Relaxed structures: NbS2

Shear strain was applied to NbS2 between [11-20] and [1-100]. The strain is the decrease of the right angle between them, in hundredths of a radian. Only the atoms relaxed in the strained cells.

NbS2 (P-6m2), +1.5% shear strain between [11-20] and [1-100], relaxed in r2SCAN+D3(BJ) (VASP):
{"group": "Pm", "cell": {"a": 3.308, "b": 24.011, "c": 3.33, "beta": 119.35}, "sites": [["Nb", "1a", 0, 0, 0.0066], ["Nb", "1b", 0.3335, 0.5, 0.6605], ["Nb", "2c", 0, 0.248, 0.9983], ["S", "2c", 0, 0.4354, 0.9961], ["S", "2c", 0.3334, 0.0646, 0.6712], ["S", "2c", 0.6666, 0.3127, 0.3337], ["S", "2c", 0.6666, 0.1836, 0.3338]]}

NbS2 (P-6m2), +3% shear strain between [11-20] and [1-100], relaxed in r2SCAN+D3(BJ) (VASP):
{"group": "Pm", "cell": {"a": 3.287, "b": 24.011, "c": 3.33, "beta": 118.71}, "sites": [["Nb", "1a", 0.9997, 0, 0.0141], ["Nb", "1b", 0.3336, 0.5, 0.6534], ["Nb", "2c", 0.0002, 0.248, 0.9965], ["S", "2c", 0.3332, 0.0646, 0.6766], ["S", "2c", 0.6666, 0.1837, 0.3344], ["S", "2c", "2/3", 0.3128, 0.334], ["S", "2c", 0.9999, 0.4354, 0.9913]]}

NbS2 (P-6m2), +3% shear strain between [11-20] and [1-100], relaxed in rev-vdW-DF2 (VASP):
{"group": "Pm", "cell": {"a": 3.28, "b": 23.802, "c": 3.324, "beta": 118.71}, "sites": [["Nb", "1a", 0.9995, 0, 0.0166], ["Nb", "1b", 0.3342, 0.5, 0.6512], ["Nb", "2c", 0, 0.2475, 0.9963], ["S", "2c", 0.0006, 0.4342, 0.9893], ["S", "2c", 0.3328, 0.0658, 0.6789], ["S", "2c", 0.6665, 0.182, 0.3343], ["S", "2c", 0.6666, 0.3135, 0.3339]]}

NbS2 (P-6m2), +4.5% shear strain between [11-20] and [1-100], relaxed in r2SCAN+D3(BJ) (VASP):
{"group": "Pm", "cell": {"a": 3.265, "b": 24.011, "c": 3.331, "beta": 118.05}, "sites": [["Nb", "1a", 0.9991, 0, 0.0246], ["Nb", "1b", 0.3347, 0.5, 0.6434], ["Nb", "2c", 0.0003, 0.248, 0.9951], ["S", "2c", 0.0006, 0.4354, 0.9831], ["S", "2c", 0.3328, 0.0645, 0.6852], ["S", "2c", 0.6663, 0.3128, 0.3343], ["S", "2c", 0.6664, 0.1837, 0.3349]]}

NbS2 (P-6m2), +4.5% shear strain between [11-20] and [1-100], relaxed in rev-vdW-DF2 (VASP):
{"group": "Pm", "cell": {"a": 3.259, "b": 23.802, "c": 3.324, "beta": 118.05}, "sites": [["Nb", "1a", 0.9994, 0, 0.0224], ["Nb", "1b", 0.3344, 0.5, 0.6468], ["Nb", "2c", 0.0002, 0.2475, 0.9943], ["S", "2c", 0.0003, 0.4342, 0.9867], ["S", "2c", 0.333, 0.0658, 0.6827], ["S", "2c", 0.6665, 0.182, 0.3344], ["S", "2c", 0.6665, 0.3135, 0.334]]}
